Relaxed structures: Fe8Co3Pt2Ni3

Biaxial strain was applied to Fe8Co3Pt2Ni3 in the (100) plane. Positive strain is tensile. Indices refer to the conventional cell of the ordered crystal (Amm2). The atoms and the rest of the lattice relaxed, so that the only stress is the imposed one.

Fe8Co3Pt2Ni3 (Amm2), -1.6% biaxial strain in the (100) plane, spin-polarized, relaxed in PBEsol:
{"group": "Amm2", "cell": {"a": 2.629, "b": 5.047, "c": 27.346}, "sites": [["Co", "2b", 0.5, 0, 0.3091], ["Co", "2b", 0.5, 0, 0.5651], ["Co", "2b", 0.5, 0, 0.6924], ["Fe", "4d", 0, 0.2371, 0.6313], ["Fe", "4d", 0, 0.2434, 0.8684], ["Fe", "4d", 0, 0.2464, 0.2498], ["Fe", "4d", 0, 0.2487, 0.5007], ["Ni", "2b", 0.5, 0, 0.1895], ["Ni", "2b", 0.5, 0, 0.8081], ["Ni", "2b", 0.5, 0, 0.9347], ["Pt", "2b", 0.5, 0, 0.0668], ["Pt", "2b", 0.5, 0, 0.4341]]}

Fe8Co3Pt2Ni3 (Amm2), -0.8% biaxial strain in the (100) plane, spin-polarized, relaxed in PBEsol:
{"group": "Amm2", "cell": {"a": 2.608, "b": 5.088, "c": 27.569}, "sites": [["Co", "2b", 0.5, 0, 0.309], ["Co", "2b", 0.5, 0, 0.5651], ["Co", "2b", 0.5, 0, 0.6923], ["Fe", "4d", 0, 0.2375, 0.6312], ["Fe", "4d", 0, 0.2438, 0.8685], ["Fe", "4d", 0, 0.2468, 0.2498], ["Fe", "4d", 0, 0.2487, 0.5006], ["Ni", "2b", 0.5, 0, 0.1896], ["Ni", "2b", 0.5, 0, 0.8083], ["Ni", "2b", 0.5, 0, 0.9346], ["Pt", "2b", 0.5, 0, 0.0667], ["Pt", "2b", 0.5, 0, 0.4342]]}

Fe8Co3Pt2Ni3 (Amm2), +0.8% biaxial strain in the (100) plane, spin-polarized, relaxed in PBEsol:
{"group": "Amm2", "cell": {"a": 2.572, "b": 5.17, "c": 28.013}, "sites": [["Co", "2b", 0.5, 0, 0.3091], ["Co", "2b", 0.5, 0, 0.5651], ["Co", "2b", 0.5, 0, 0.6918], ["Fe", "4d", 0, 0.2389, 0.6309], ["Fe", "4d", 0, 0.2441, 0.8689], ["Fe", "4d", 0, 0.2475, 0.2498], ["Fe", "4d", 0, 0.249, 0.5005], ["Ni", "2b", 0.5, 0, 0.1897], ["Ni", "2b", 0.5, 0, 0.8087], ["Ni", "2b", 0.5, 0, 0.9347], ["Pt", "2b", 0.5, 0, 0.0664], ["Pt", "2b", 0.5, 0, 0.4343]]}

Fe8Co3Pt2Ni3 (Amm2), +1.6% biaxial strain in the (100) plane, spin-polarized, relaxed in PBEsol:
{"group": "Amm2", "cell": {"a": 2.556, "b": 5.211, "c": 28.236}, "sites": [["Co", "2b", 0.5, 0, 0.3091], ["Co", "2b", 0.5, 0, 0.5651], ["Co", "2b", 0.5, 0, 0.6916], ["Fe", "4d", 0, 0.2396, 0.6308], ["Fe", "4d", 0, 0.2441, 0.8691], ["Fe", "4d", 0, 0.2479, 0.2498], ["Fe", "4d", 0, 0.2492, 0.5004], ["Ni", "2b", 0.5, 0, 0.1897], ["Ni", "2b", 0.5, 0, 0.8089], ["Ni", "2b", 0.5, 0, 0.9347], ["Pt", "2b", 0.5, 0, 0.0663], ["Pt", "2b", 0.5, 0, 0.4344]]}

Fe8Co3Pt2Ni3 (Amm2), +1.6% biaxial strain in the (100) plane, other dimensions held, spin-polarized, relaxed in PBEsol:
{"group": "Amm2", "cell": {"a": 2.59, "b": 5.211, "c": 28.236}, "sites": [["Co", "2b", 0.5, 0, 0.3089], ["Co", "2b", 0.5, 0, 0.5651], ["Co", "2b", 0.5, 0, 0.6918], ["Fe", "4d", 0, 0.2393, 0.6309], ["Fe", "4d", 0, 0.2447, 0.8689], ["Fe", "4d", 0, 0.2479, 0.2498], ["Fe", "4d", 0, 0.2489, 0.5005], ["Ni", "2b", 0.5, 0, 0.1898], ["Ni", "2b", 0.5, 0, 0.8087], ["Ni", "2b", 0.5, 0, 0.9346], ["Pt", "2b", 0.5, 0, 0.0664], ["Pt", "2b", 0.5, 0, 0.4344]]}
